PbCd2Se3 (P3m1)

PbCd2Se3 was built from MgCd2Se3 (P3m1; itself made from CdSe by substitution) by replacing Mg by Pb.

The geometry is from r2SCAN (our DFT code, 500 eV cutoff) under symmetry constraints. Single-point runs followed with G0W0@r2SCAN (VASP). Values from PBEsol (our DFT code) follow a separate relaxation.

Computing times, on virtual CPUs of a shared AMD EPYC server
Method | k-points | One run
r2SCAN (our DFT code) | 7×7×1 | 79 s on 1 CPU
PBEsol (our DFT code) | 7×7×1 | 80 s on 1 CPU
GLLB-SC (GPAW) | 7×7×1 | not given
HSE06 (VASP) | 4×4×1 | not given
G0W0@r2SCAN (VASP) | 3×3×1 | not given
One run is the wall time to compute the 12-atom cell from scratch, at fixed geometry with those k-points, plus any analysis of its bands, orbitals and charges, which differs between methods.

A machine-learned potential finds that this structure, once disturbed, distorts and gains at least 49 meV per atom. The G0W0@r2SCAN k-mesh misses a band edge, which was reached by a step of 0.43 eV along the r2SCAN bands. Spin-orbit coupling is left out of the properties listed below, though the crystal holds Pb.

Band gap (eV): r2SCAN gives 1.28, G0W0@r2SCAN gives 1.70, PBEsol gives 0.84
Formation energy (eV/atom): r2SCAN gives −0.636, PBEsol gives −0.450
Volume per atom (Å³): r2SCAN gives 32.06, PBEsol gives 31.23
Harmonic-mean electron mass (m_e): r2SCAN gives 0.244, PBEsol gives 0.201
Harmonic-mean hole mass (m_e): r2SCAN gives 1.00, PBEsol gives 0.83

In r2SCAN the gap is indirect; the valence edge is mainly Se p.

At 0 K, PBEsol finds a vibration that is very soft or unstable.

The crystal is trigonal (P3m1). Its primitive cell in extended XYZ format, in Å:
12
Lattice="4.3669 0 0 -2.1834 3.7818 0 0 0 23.2937" pbc="T T T"
Pb 0 0 0.132
Pb 0 2.521 15.287
Se 0 2.521 1.542
Se 2.183 1.261 5.047
Se 0 0 8.558
Se 0 2.521 12.115
Se 2.183 1.261 16.698
Se 0 0 20.251
Cd 0 2.521 4.252
Cd 2.183 1.261 7.755
Cd 0 0 11.257
Cd 2.183 1.261 19.4